Crystal record: MnFeNi (P3m1)

The starting structure is that of Fe (Fm-3m), with 1/3 of the Fe replaced by Ni and 1/3 of the Fe replaced by Mn in one ordered arrangement.

How was it computed?
The DFT code relaxed the cell in PBEsol, with the DFT code's soft PAW datasets, plane waves to 420 eV, Gaussian smearing of 0.1 eV. A copy was also relaxed with the machine-learned potential MACE-MPA-0.

Computing times, on virtual CPUs of a shared Intel Xeon (Granite Rapids) server
Method | k-points | One run
PBEsol | 19×19×7 | 52 s on 1 CPU
r2SCAN | 19×19×7 | 64 s on 1 CPU
MACE-MPA-0 | n/a | under 1 s on 1 CPU
One run is the wall time to compute the 3-atom cell from scratch, at fixed geometry with those k-points, plus any analysis of its bands, orbitals and charges, which differs between methods.

The density of states is a broadened average over interpolated bands, and can be 20% or more from the value at the Fermi level itself. The properties listed below are for a state with no moment on Fe, Mn or Ni. The formation energy's elemental references include antiferromagnetic fcc Mn. The Fermi velocity is from interpolated bands, which at times puts it 10 to 20% too low.

Where are the atoms?
The crystal is trigonal (P3m1). Its primitive cell in extended XYZ format, in Å:
3
Lattice="2.4284 0 0 -1.2142 2.1031 0 0 0 5.9791" pbc="T T T"
Mn 0 0 0.06
Fe 0 1.402 1.932
Ni 1.214 0.701 3.987

What is known of its stability?
At 0 K, PBEsol finds no imaginary vibration at the zone centre.

What does the calculation predict?
Formation energy (eV/atom): PBEsol gives 0.011, MACE-MPA-0 gives 0.066
Volume per atom (Å³): PBEsol gives 10.18, MACE-MPA-0 gives 11.13
Bulk modulus (GPa): PBEsol gives 282, MACE-MPA-0 gives 129
Density of states at E_F (states/eV per atom): PBEsol gives 1.28
Shear modulus (GPa): PBEsol gives 146, MACE-MPA-0 gives 74
Debye temperature from elasticity (K): PBEsol gives 610, MACE-MPA-0 gives 439
Highest phonon at Γ (cm⁻¹): PBEsol gives 343, MACE-MPA-0 gives 225
Mean Fermi velocity (10⁵ m/s): PBEsol gives 2.8

It has no band gap in PBEsol, and the states at the Fermi level are mainly Fe d, Mn d and Ni d.